CaFeBO4 (Ccc2)

The starting structure is that of CaAlBO4 (Ccc2), with Al replaced by Fe.

Method
VASP relaxed the atoms and the lattice in PBE+U, with PBE PAW potentials (B, O, Ca_pv, Fe_pv), a 520 eV cutoff, Gaussian smearing of 0.05 eV, U = 5.3 eV on Fe d and 3×3×4 k-points along the computed cell's own vectors. r2SCAN was run once at that geometry, with no U, from the same starting spins. The spins are collinear and spin–orbit coupling is left out, so no moment has an orbital part. An atom's moment is the part within a sphere round it, so the atoms' moments needn't add up to the cell's. In a test, such moments on V to Ni lay typically 0.2 to 0.4 μB from measured ordered moments. In a test, a search of spin orders like the one below ended with antiparallel spins for three in four known antiferromagnets, and with parallel ones for seven in eight ferromagnets.

Computing times, on virtual CPUs of a shared server
Method | k-points | Work | Runs | Total CPU time
PBE+U (VASP) | 3×3×4 | 1 cell of 28 atoms, relaxed | 6 | 3.6 h
r2SCAN (VASP) | 3×3×4 | 1 cell of 28 atoms, fixed geometry | 1 | 81 min
A total includes any relaxation, mostly from another method's geometry, and further runs for band edges, spin states, other properties or references, whose cells and meshes can differ.

The PBE+U formation energy is against the pure elements, each relaxed by the same method but with no U on Fe. It includes the fitted corrections of Wang et al. (2021) that the Materials Project uses: −0.687 eV for each O and −2.256 eV for each Fe. In a test on known compounds, such values lay typically 0.05 eV per atom from measured enthalpies, and over 0.18 in one case of ten. It doesn't show whether the crystal is stable against other compounds.

Results
Property | Method and value
Net spin moment of the 28-atom cell | PBE+U gives 0.00 μB, r2SCAN gives 0.00 μB
Formation energy | PBE+U gives −2.673 eV/atom
Volume | PBE+U gives 14.11 Å³ per atom

In PBE+U the state given has antiparallel spins that cancel, and a gap at the computed k-points. Its spins started with sizes of 5 μB on Fe. The crystal was first relaxed from a start with parallel spins, and two other patterns of signs were then tried at that geometry. The lower lay 158 meV per atom of Fe below the first state, so it was relaxed in its turn and is the one given. The first had parallel spins, with a net moment of 20.00 μB for this cell. An order that wasn't tried may lie lower. The relaxation kept the symmetry of the atoms and their starting spins. Any distortions of under 0.02 Å were then averaged out.

Structure
The crystal is orthorhombic (Ccc2). Its 28-atom cell in JSON:
{"lattice_angstrom": [[4.2554, -7.8226, 0.0], [4.2554, 7.8226, 0.0], [0.0, 0.0, 5.9349]], "species": ["B", "B", "B", "B", "O", "O", "O", "O", "O", "O", "O", "O", "O", "O", "O", "O", "O", "O", "O", "O", "Ca", "Ca", "Ca", "Ca", "Fe", "Fe", "Fe", "Fe"], "fractional": [[0.8512, 0.6382, 0.5262], [0.3618, 0.1488, 0.0262], [0.6382, 0.8512, 0.0262], [0.1488, 0.3618, 0.5262], [0.5283, 0.7873, 0.216], [0.1915, 0.7328, 0.0048], [0.5696, 0.8336, 0.8096], [0.4304, 0.1664, 0.8096], [0.8336, 0.5696, 0.3096], [0.1664, 0.4304, 0.3096], [0.2672, 0.8085, 0.5048], [0.0684, 0.1816, 0.5646], [0.7873, 0.5283, 0.716], [0.8085, 0.2672, 0.0048], [0.9316, 0.8184, 0.5646], [0.7328, 0.1915, 0.5048], [0.1816, 0.0684, 0.0646], [0.4717, 0.2127, 0.216], [0.2127, 0.4717, 0.716], [0.8184, 0.9316, 0.0646], [0.0502, 0.2311, 0.985], [0.2311, 0.0502, 0.485], [0.9498, 0.7689, 0.985], [0.7689, 0.9498, 0.485], [0.7222, 0.3149, 0.2601], [0.2778, 0.6851, 0.2601], [0.3149, 0.7222, 0.7601], [0.6851, 0.2778, 0.7601]]}

Spin moments in μB, in the same order of atoms:
PBE+U: 0.00 0.00 0.00 0.00 −0.10 −0.01 0.09 −0.09 0.09 −0.09 0.01 0.00 −0.10 0.01 0.00 −0.01 0.00 0.10 0.10 0.00 0.00 0.00 0.00 0.00 4.18 −4.18 4.18 −4.18
r2SCAN: 0.00 0.00 0.00 0.00 −0.14 −0.01 0.12 −0.12 0.12 −0.12 0.01 0.00 −0.14 0.01 0.00 −0.01 0.00 0.14 0.14 0.00 0.00 0.00 0.00 0.00 3.94 −3.94 3.94 −3.94